WMoB4 (R-3m)

The starting structure is that of MoB2 (R-3m), with 1/2 of the Mo replaced by W in one ordered arrangement.

How was it computed?
The geometry is from PBEsol (Quantum ESPRESSO, 50 Ry cutoff) under symmetry constraints. Values from the machine-learned potential PET-OMAD-S follow a separate relaxation.

Computing times, on virtual CPUs of a shared server
Method | k-points | One run
PBEsol (Quantum ESPRESSO) | 12×12×12 | 2.3 min on 16 CPUs
PET-OMAD-S | n/a | under 1 s on 1 CPU
One run is the wall time to compute the 12-atom cell from scratch, at fixed geometry with those k-points, plus any analysis of its bands, orbitals and charges, which differs between methods.

The density of states is a broadened average over interpolated bands, and can be 20% or more from the value at the Fermi level itself.

Where are the atoms?
The crystal is trigonal (R-3m). Its primitive cell in extended XYZ format, in Å:
12
Lattice="-1.4995 0 2.5972 -1.4995 0 -2.5972 1.4995 -13.9035 0.8657" pbc="T T T"
B 0 -10.755 1.731
B -1.499 -10.118 0.866
B -1.499 -6.978 0.866
B 0 -13.875 1.731
B 0 -3.786 0
B -1.499 -3.149 -0.866
B -1.499 -0.028 -0.866
B 0 -6.925 0
Mo -1.499 -12.334 0.866
Mo 0 -1.57 0
W 0 -8.547 1.731
W -1.499 -5.357 -0.866

What does the calculation predict?
Property | PBEsol | PET-OMAD-S
Formation energy (eV/atom) | −0.439 | −0.432
Volume per atom (Å³) | 9.02 | 9.04
Bulk modulus (GPa) | n/a | 299
Density of states within 0.4 eV of E_F (states/eV per atom) | 0.28 | n/a

It has no band gap in PBEsol, and the states at the Fermi level are mainly Mo d and W d.

What is known of its stability?
At 0 K, PET-OMAD-S finds no imaginary vibration in a supercell of 48 atoms.